Tetragonal RhCoPt2 from first principles

The starting structure is that of Pt3Al (P4/mbm), with Al replaced by Co, and the Pt on one of its sites replaced by Rh.

Method
VASP relaxed the atoms and the lattice in PBE, with PBE PAW potentials (Co, Rh_pv, Pt), a 520 eV cutoff, Gaussian smearing of 0.1 eV and 5×5×4 k-points along the computed cell's own vectors. The spins are collinear and spin–orbit coupling is left out, so no moment has an orbital part. An atom's moment is the part within a sphere round it, so the atoms' moments needn't add up to the cell's. In a test, such moments on V to Ni lay typically 0.2 to 0.4 μB from measured ordered moments. In a test, a search of spin orders like the one below ended with antiparallel spins for three in four known antiferromagnets, and with parallel ones for seven in eight ferromagnets.

Computing times, on virtual CPUs of a shared Intel Xeon server
Method | k-points | Work | Runs | Total CPU time
PBE (VASP) | 5×5×4 | 1 cell of 16 atoms, relaxed | 4 | 62 min
A total includes any relaxation, mostly from another method's geometry, and further runs for band edges, spin states, other properties or references, whose cells and meshes can differ.

The PBE formation energy is against the pure elements, each relaxed by the same method, and has no fitted corrections. In a test on known compounds, such values lay typically 0.05 eV per atom from measured enthalpies, and over 0.18 in one case of ten. It doesn't show whether the crystal is stable against other compounds.

Structure
The crystal is tetragonal, P4/mmm (No. 123), with a = 3.843 Å, c = 7.705 Å. These and the sites are of the conventional cell, and the computed one has 16 atoms.

Element | Site | Position | Spin moment in PBE (μB)
Co | 2h | 1/2, 1/2, 0.2557 | 1.94
Rh | 2e | 0, 1/2, 1/2 | 0.50
Pt | 2f | 0, 1/2, 0 | 0.24
Pt | 2g | 0, 0, 0.2559 | 0.24

Results
Net spin moment of the 16-atom cell: PBE gives 11.52 μB
Formation energy: PBE gives −0.040 eV/atom
Volume: PBE gives 14.22 Å³ per atom

In PBE the state given has parallel spins, and no gap or one of under 0.1 eV. Its spins started with sizes of 2.5 μB on Co. The crystal was first relaxed from a start with parallel spins, and two other patterns of signs were then tried at that geometry. The first state is the one given. The nearest other had antiparallel spins that cancel, and lay within 1 meV per atom of Co of it, above or below. So small a difference leaves the true order open. The relaxation kept the symmetry of the atoms and their starting spins. Any distortions of under 0.02 Å were then averaged out. The crystal started in the space group P4/mbm and ended in P4/mmm.